Relaxed structures: GaBP2

A uniaxial stress strained GaBP2 along [1-100]. Positive strain is tensile. The atoms and the rest of the lattice relaxed, so that the only stress is the imposed one.

GaBP2 (P3m1), relaxed in r2SCAN (VASP):
{"group": "P3m1", "cell": {"a": 3.507, "c": 5.92}, "sites": [["B", "1a", 0, 0, 0.005], ["Ga", "1b", "1/3", "2/3", 0.5053], ["P", "1a", 0, 0, 0.3394], ["P", "1b", "1/3", "2/3", 0.9003]]}

GaBP2 (P3m1), relaxed in MS-PBEl (VASP):
{"group": "P3m1", "cell": {"a": 3.506, "c": 5.924}, "sites": [["B", "1a", 0, 0, 0.0046], ["Ga", "1b", "1/3", "2/3", 0.5053], ["P", "1a", 0, 0, 0.3395], ["P", "1b", "1/3", "2/3", 0.9006]]}

GaBP2 (P3m1), -1% uniaxial strain along [1-100], relaxed in r2SCAN (VASP):
{"group": "Cm", "cell": {"a": 6.013, "b": 3.515, "c": 5.925, "beta": 90.06}, "sites": [["B", "2a", 0.1668, 0.5, 0.9951], ["Ga", "2a", 0.0007, 0, 0.4942], ["P", "2a", 0.0001, 0, 0.0997], ["P", "2a", 0.1657, 0.5, 0.661]]}

GaBP2 (P3m1), -1% uniaxial strain along [1-100], relaxed in PBEsol (VASP):
{"group": "Cm", "cell": {"a": 5.981, "b": 3.496, "c": 5.913, "beta": 90.05}, "sites": [["B", "2a", 0.1668, 0.5, 0.9962], ["Ga", "2a", 0.0006, 0, 0.4928], ["P", "2a", 0.0004, 0, 0.0986], ["P", "2a", 0.1655, 0.5, 0.6624]]}

GaBP2 (P3m1), -1% uniaxial strain along [1-100], relaxed in MS-PBEl (VASP):
{"group": "Cm", "cell": {"a": 6.012, "b": 3.513, "c": 5.931, "beta": 90.06}, "sites": [["B", "2a", 0.1672, 0.5, 0.9954], ["Ga", "2a", 0.0001, 0, 0.4942], ["P", "2a", 0.0006, 0, 0.0994], ["P", "2a", 0.1653, 0.5, 0.661]]}

GaBP2 (P3m1), +1% uniaxial strain along [1-100], relaxed in r2SCAN (VASP):
{"group": "Cm", "cell": {"a": 6.135, "b": 3.5, "c": 5.915, "beta": 90.08}, "sites": [["B", "2a", 0.3338, 0, 0.9949], ["Ga", "2a", 0.0003, 0, 0.4953], ["P", "2a", 0.0003, 0, 0.0998], ["P", "2a", 0.3322, 0, 0.66]]}

GaBP2 (P3m1), +1% uniaxial strain along [1-100], relaxed in PBEsol (VASP):
{"group": "Cm", "cell": {"a": 6.102, "b": 3.481, "c": 5.901, "beta": 90.06}, "sites": [["B", "2a", 0.3336, 0, 0.996], ["Ga", "2a", 0.0005, 0, 0.494], ["P", "2a", 0.0003, 0, 0.0986], ["P", "2a", 0.3323, 0, 0.6614]]}

GaBP2 (P3m1), +2% uniaxial strain along [1-100], relaxed in r2SCAN (VASP):
{"group": "Cm", "cell": {"a": 6.195, "b": 3.493, "c": 5.909, "beta": 90.17}, "sites": [["B", "2a", 0.3345, 0, 0.9947], ["Ga", "2a", 0.0005, 0, 0.4959], ["P", "2a", 0.0005, 0, 0.0998], ["P", "2a", 0.3312, 0, 0.6595]]}

GaBP2 (P3m1), +2% uniaxial strain along [1-100], relaxed in PBEsol (VASP):
{"group": "Cm", "cell": {"a": 6.163, "b": 3.474, "c": 5.895, "beta": 90.13}, "sites": [["B", "2a", 0.334, 0, 0.996], ["Ga", "2a", 0.0009, 0, 0.4946], ["P", "2a", 0.0005, 0, 0.0986], ["P", "2a", 0.3313, 0, 0.6608]]}

GaBP2 (P3m1), +2% uniaxial strain along [1-100], other dimensions held, relaxed in r2SCAN (VASP):
{"group": "Cm", "cell": {"a": 6.195, "b": 3.507, "c": 5.92, "beta": 90.0}, "sites": [["B", "2a", 0.3342, 0, 0.9945], ["Ga", "2a", 0.0007, 0, 0.4962], ["P", "2a", 0.0003, 0, 0.0998], ["P", "2a", 0.3315, 0, 0.6594]]}

GaBP2 (P3m1), +2% uniaxial strain along [1-100], other dimensions held, relaxed in PBEsol (VASP):
{"group": "Cm", "cell": {"a": 6.163, "b": 3.488, "c": 5.907, "beta": 90.0}, "sites": [["B", "2a", 0.3338, 0, 0.9957], ["Ga", "2a", 0.001, 0, 0.4949], ["P", "2a", 0.0003, 0, 0.0986], ["P", "2a", 0.3316, 0, 0.6608]]}

GaBP2 (P3m1), +2% uniaxial strain along [1-100], other dimensions held, relaxed in MS-PBEl (VASP):
{"group": "Cm", "cell": {"a": 6.194, "b": 3.506, "c": 5.924, "beta": 90.0}, "sites": [["B", "2a", 0.3374, 0, 0.995], ["Ga", "2a", 0.4969, 0.5, 0.4962], ["P", "2a", 0.0036, 0, 0.0995], ["P", "2a", 0.3289, 0, 0.6594]]}
